Relaxed structures: Sn2ZnO3

In Sn2ZnO3, a fraction x of the Zn atoms was replaced by Mg. Every composition used one cell of 12 atoms with 2 of these sites, and the atoms and the lattice relaxed.

Sn2ZnO3 (Pmn21), relaxed in HSE06 (VASP):
{"group": "Pmn2_1", "cell": {"a": 3.324, "b": 4.987, "c": 14.455}, "sites": [["O", "2a", 0, 0.2221, 0.2693], ["O", "2a", 0, 0.7749, 0.6049], ["O", "2a", 0, 0.9505, 0.9359], ["Sn", "2a", 0, 0.0342, 0.794], ["Sn", "2a", 0, 0.4562, 0.1497], ["Zn", "2a", 0, 0.9931, 0.4963]]}

Sn2ZnO3 (Pmn21), relaxed in PBEsol (VASP):
{"group": "Pmn2_1", "cell": {"a": 3.325, "b": 4.718, "c": 13.934}, "sites": [["O", "2a", 0, 0.2912, 0.2736], ["O", "2a", 0, 0.7299, 0.6053], ["O", "2a", 0, 0.9398, 0.9386], ["Sn", "2a", 0, 0.5297, 0.1456], ["Sn", "2a", 0, 0.9882, 0.7884], ["Zn", "2a", 0, 0.9836, 0.4985]]}

Sn2ZnO3 (Pmn21), relaxed in r2SCAN (VASP):
{"group": "Pmn2_1", "cell": {"a": 3.327, "b": 4.812, "c": 14.212}, "sites": [["O", "2a", 0, 0.2424, 0.2693], ["O", "2a", 0, 0.772, 0.6035], ["O", "2a", 0, 0.9188, 0.9382], ["Sn", "2a", 0, 0.0228, 0.7949], ["Sn", "2a", 0, 0.4744, 0.1448], ["Zn", "2a", 0, 0.0222, 0.4993]]}

Sn4MgZnO6 (Pm), relaxed in PBEsol (VASP):
{"group": "Pm", "cell": {"a": 4.719, "b": 3.331, "c": 14.023, "beta": 90.0}, "sites": [["Mg", "1b", 0.0012, 0.5, 0.9986], ["O", "1a", 0.2797, 0, 0.2733], ["O", "1a", 0.7346, 0, 0.6047], ["O", "1a", 0.9544, 0, 0.9346], ["O", "1b", 0.066, 0.5, 0.4397], ["O", "1b", 0.2669, 0.5, 0.1037], ["O", "1b", 0.7132, 0.5, 0.7724], ["Sn", "1a", 0.5158, 0, 0.1471], ["Sn", "1a", 0.9943, 0, 0.7871], ["Sn", "1b", 0.0014, 0.5, 0.2923], ["Sn", "1b", 0.4761, 0.5, 0.6452], ["Zn", "1a", 0.9964, 0, 0.5014]]}

Sn4MgZnO6 (Pm), relaxed in r2SCAN (VASP):
{"group": "Pm", "cell": {"a": 4.821, "b": 3.331, "c": 14.242, "beta": 90.43}, "sites": [["Mg", "1b", 0.9607, 0.5, 0.0002], ["O", "1a", 0.2402, 0, 0.2695], ["O", "1a", 0.7736, 0, 0.6028], ["O", "1a", 0.9369, 0, 0.9364], ["O", "1b", 0.0814, 0.5, 0.4383], ["O", "1b", 0.2211, 0.5, 0.1035], ["O", "1b", 0.7638, 0.5, 0.7686], ["Sn", "1a", 0.0307, 0, 0.7945], ["Sn", "1a", 0.4632, 0, 0.1451], ["Sn", "1b", 0.5293, 0.5, 0.6448], ["Sn", "1b", 0.9753, 0.5, 0.2961], ["Zn", "1a", 0.0238, 0, 0.5002]]}

Sn2MgO3 (Pmn21), relaxed in HSE06 (VASP):
{"group": "Pmn2_1", "cell": {"a": 3.321, "b": 4.932, "c": 14.264}, "sites": [["Mg", "2a", 0, 0.0347, 0.502], ["O", "2a", 0, 0.2367, 0.2683], ["O", "2a", 0, 0.7712, 0.6015], ["O", "2a", 0, 0.9364, 0.9369], ["Sn", "2a", 0, 0.0239, 0.7958], ["Sn", "2a", 0, 0.4599, 0.1455]]}

Sn2MgO3 (Pmn21), relaxed in PBEsol (VASP):
{"group": "Pmn2_1", "cell": {"a": 3.339, "b": 4.725, "c": 14.088}, "sites": [["Mg", "2a", 0, 0.0095, 0.5008], ["O", "2a", 0, 0.2746, 0.2725], ["O", "2a", 0, 0.7404, 0.6041], ["O", "2a", 0, 0.9535, 0.9357], ["Sn", "2a", 0, 0.0056, 0.7901], ["Sn", "2a", 0, 0.5086, 0.1468]]}
